Relaxed structures: InAl2GaP3As

In InAl2GaP3As, every P atom was replaced by N or Sb. Each began in the structure of InAl2GaP3As, and the atoms and the lattice relaxed within its symmetry.

InAl2GaP3As (Pm), relaxed in r2SCAN (VASP):
{"group": "Pm", "cell": {"a": 6.535, "b": 3.963, "c": 6.869, "beta": 90.04}, "sites": [["Al", "1b", 0.5117, 0.5, 0.1676], ["Al", "1b", 0.9961, 0.5, 0.8306], ["As", "1b", 0.1329, 0.5, 0.1668], ["Ga", "1a", 0.9965, 0, 0.3354], ["In", "1a", 0.4946, 0, 0.6656], ["P", "1a", 0.1044, 0, 0.6663], ["P", "1a", 0.6324, 0, 0.3202], ["P", "1b", 0.6354, 0.5, 0.8476]]}

InAl2GaN3As (Pm), relaxed in r2SCAN (VASP):
{"group": "Pm", "cell": {"a": 5.688, "b": 3.398, "c": 5.915, "beta": 90.77}, "sites": [["Al", "1b", 0.5754, 0.5, 0.8349], ["Al", "1b", 0.9706, 0.5, 0.2018], ["As", "1b", 0.1518, 0.5, 0.8413], ["Ga", "1a", 0.9753, 0, 0.6347], ["In", "1a", 0.4761, 0, 0.3292], ["N", "1a", 0.0791, 0, 0.3227], ["N", "1a", 0.6347, 0, 0.68], ["N", "1b", 0.6408, 0.5, 0.1554]]}

InAl2GaN3As (Pm), relaxed in PBEsol (VASP):
{"group": "Pm", "cell": {"a": 5.692, "b": 3.384, "c": 5.926, "beta": 90.82}, "sites": [["Al", "1b", 0.5784, 0.5, 0.8346], ["Al", "1b", 0.9695, 0.5, 0.2032], ["As", "1b", 0.1529, 0.5, 0.8428], ["Ga", "1a", 0.9739, 0, 0.6324], ["In", "1a", 0.4749, 0, 0.3293], ["N", "1a", 0.08, 0, 0.3233], ["N", "1a", 0.6349, 0, 0.6782], ["N", "1b", 0.6394, 0.5, 0.1561]]}

InAl2GaSb3As (Pm), relaxed in r2SCAN (VASP):
{"group": "Pm", "cell": {"a": 7.13, "b": 4.335, "c": 7.516, "beta": 90.14}, "sites": [["Al", "1b", 0.0102, 0.5, 0.8525], ["Al", "1b", 0.4776, 0.5, 0.1676], ["As", "1b", 0.1271, 0.5, 0.1686], ["Ga", "1a", 0.0062, 0, 0.3166], ["In", "1a", 0.5051, 0, 0.6635], ["Sb", "1a", 0.1119, 0, 0.6641], ["Sb", "1a", 0.6287, 0, 0.314], ["Sb", "1b", 0.6373, 0.5, 0.853]]}

InAl2GaSb3As (Pm), relaxed in PBEsol (VASP):
{"group": "Pm", "cell": {"a": 7.102, "b": 4.322, "c": 7.491, "beta": 90.13}, "sites": [["Al", "1b", 0.0111, 0.5, 0.8531], ["Al", "1b", 0.4767, 0.5, 0.1675], ["As", "1b", 0.1256, 0.5, 0.1707], ["Ga", "1a", 0.0065, 0, 0.3174], ["In", "1a", 0.5055, 0, 0.6621], ["Sb", "1a", 0.1121, 0, 0.664], ["Sb", "1a", 0.6295, 0, 0.3129], ["Sb", "1b", 0.6371, 0.5, 0.8523]]}
